Relaxed structures: LaMnRhGe2

In LaMnRhGe2, one Rh atom in 6 was replaced by Co, Ni or Pt. All runs used one cell of 30 atoms, in which the atoms and the lattice relaxed.

LaMnRhGe2 (I-4m2), spin-polarized, relaxed in PBEsol:
{"group": "I-4m2", "cell": {"a": 4.093, "c": 10.725}, "sites": [["Ge", "4e", 0, 0, 0.376], ["La", "2a", 0, 0, 0], ["Mn", "2c", 0, 0.5, 0.25], ["Rh", "2d", 0, 0.5, 0.75]]}

LaMnRhGe2 (started in I-4m2), spin-polarized, relaxed in r2SCAN:
{"group": "F222", "cell": {"a": 5.917, "b": 5.919, "c": 10.848}, "sites": [["Ge", "8g", 0, 0, 0.378], ["La", "4a", 0, 0, 0], ["Mn", "4c", 0.25, 0.25, 0.25], ["Rh", "4d", 0.25, 0.25, 0.75]]}

Co substituting for Rh in LaMnRhGe2 (I-4m2), 1 in 6, spin-polarized, relaxed in PBEsol (doubtful):
{"group": "C222", "cell": {"a": 5.775, "b": 17.327, "c": 10.682}, "sites": [["Co", "2a", 0, 0, 0], ["Ge", "4k", 0.25, 0.25, 0.1249], ["Ge", "4k", 0.25, 0.25, 0.3737], ["Ge", "8l", 0.2409, 0.0805, 0.8781], ["Ge", "8l", 0.249, 0.0831, 0.6272], ["La", "4k", 0.25, 0.25, 0.7519], ["La", "8l", 0.2478, 0.4167, 0.2483], ["Mn", "2b", 0, 0.5, 0], ["Mn", "2d", 0, 0, 0.5], ["Mn", "4g", 0, 0.1669, 0], ["Mn", "4h", 0, 0.3337, 0.5], ["Rh", "2c", 0, 0.5, 0.5], ["Rh", "4g", 0, 0.3349, 0], ["Rh", "4h", 0, 0.1666, 0.5]]}

Co substituting for Rh in LaMnRhGe2 (I-4m2), 1 in 6, spin-polarized, relaxed in r2SCAN (doubtful):
{"group": "C222", "cell": {"a": 5.92, "b": 17.706, "c": 10.821}, "sites": [["Co", "2a", 0, 0, 0], ["Ge", "4k", 0.25, 0.25, 0.1291], ["Ge", "4k", 0.25, 0.25, 0.3724], ["Ge", "8l", 0.2438, 0.0818, 0.8742], ["Ge", "8l", 0.2493, 0.0832, 0.6282], ["La", "4k", 0.25, 0.25, 0.7508], ["La", "8l", 0.2484, 0.4168, 0.2488], ["Mn", "2b", 0, 0.5, 0], ["Mn", "2d", 0, 0, 0.5], ["Mn", "4g", 0, 0.1687, 0], ["Mn", "4h", 0, 0.3338, 0.5], ["Rh", "2c", 0, 0.5, 0.5], ["Rh", "4g", 0, 0.3336, 0], ["Rh", "4h", 0, 0.1666, 0.5]]}

Ni substituting for Rh in LaMnRhGe2 (I-4m2), 1 in 6, spin-polarized, relaxed in PBEsol:
{"group": "C222", "cell": {"a": 5.791, "b": 17.407, "c": 10.644}, "sites": [["Ge", "4k", 0.25, 0.25, 0.1253], ["Ge", "4k", 0.25, 0.25, 0.3741], ["Ge", "8l", 0.2405, 0.0811, 0.8777], ["Ge", "8l", 0.2488, 0.0831, 0.6272], ["La", "4k", 0.25, 0.25, 0.7517], ["La", "8l", 0.247, 0.4166, 0.2483], ["Mn", "2b", 0, 0.5, 0], ["Mn", "2d", 0, 0, 0.5], ["Mn", "4g", 0, 0.1684, 0], ["Mn", "4h", 0, 0.3337, 0.5], ["Ni", "2a", 0, 0, 0], ["Rh", "2c", 0, 0.5, 0.5], ["Rh", "4g", 0, 0.3357, 0], ["Rh", "4h", 0, 0.1664, 0.5]]}

Ni substituting for Rh in LaMnRhGe2 (I-4m2), 1 in 6, spin-polarized, relaxed in r2SCAN:
{"group": "C222", "cell": {"a": 5.911, "b": 17.774, "c": 10.793}, "sites": [["Ge", "4k", 0.25, 0.25, 0.1288], ["Ge", "4k", 0.25, 0.25, 0.3729], ["Ge", "8l", 0.2417, 0.0816, 0.8756], ["Ge", "8l", 0.2488, 0.0831, 0.6291], ["La", "4k", 0.25, 0.25, 0.7509], ["La", "8l", 0.2474, 0.4167, 0.2482], ["Mn", "2b", 0, 0.5, 0], ["Mn", "2d", 0, 0, 0.5], ["Mn", "4g", 0, 0.1692, 0], ["Mn", "4h", 0, 0.3341, 0.5], ["Ni", "2a", 0, 0, 0], ["Rh", "2c", 0, 0.5, 0.5], ["Rh", "4g", 0, 0.335, 0], ["Rh", "4h", 0, 0.1663, 0.5]]}

Pt substituting for Rh in LaMnRhGe2 (I-4m2), 1 in 6, spin-polarized, relaxed in PBEsol:
{"group": "C222", "cell": {"a": 5.812, "b": 17.393, "c": 10.702}, "sites": [["Ge", "4k", 0.25, 0.25, 0.1256], ["Ge", "4k", 0.25, 0.25, 0.3741], ["Ge", "8l", 0.246, 0.4153, 0.8718], ["Ge", "8l", 0.2499, 0.4166, 0.6249], ["La", "4k", 0.25, 0.25, 0.7496], ["La", "8l", 0.2496, 0.0834, 0.2507], ["Mn", "2b", 0, 0.5, 0], ["Mn", "2d", 0, 0, 0.5], ["Mn", "4g", 0, 0.1663, 0], ["Mn", "4h", 0, 0.333, 0.5], ["Pt", "2a", 0, 0, 0], ["Rh", "2c", 0, 0.5, 0.5], ["Rh", "4g", 0, 0.3331, 0], ["Rh", "4h", 0, 0.1668, 0.5]]}

Pt substituting for Rh in LaMnRhGe2 (I-4m2), 1 in 6, spin-polarized, relaxed in r2SCAN:
{"group": "C222", "cell": {"a": 5.931, "b": 17.834, "c": 10.828}, "sites": [["Ge", "4k", 0.25, 0.25, 0.1284], ["Ge", "4k", 0.25, 0.25, 0.3723], ["Ge", "8l", 0.2465, 0.4151, 0.8703], ["Ge", "8l", 0.2498, 0.4167, 0.6272], ["La", "4k", 0.25, 0.25, 0.7496], ["La", "8l", 0.2495, 0.0832, 0.2501], ["Mn", "2b", 0, 0.5, 0], ["Mn", "2d", 0, 0, 0.5], ["Mn", "4g", 0, 0.1676, 0], ["Mn", "4h", 0, 0.3331, 0.5], ["Pt", "2a", 0, 0, 0], ["Rh", "2c", 0, 0.5, 0.5], ["Rh", "4g", 0, 0.3332, 0], ["Rh", "4h", 0, 0.1666, 0.5]]}
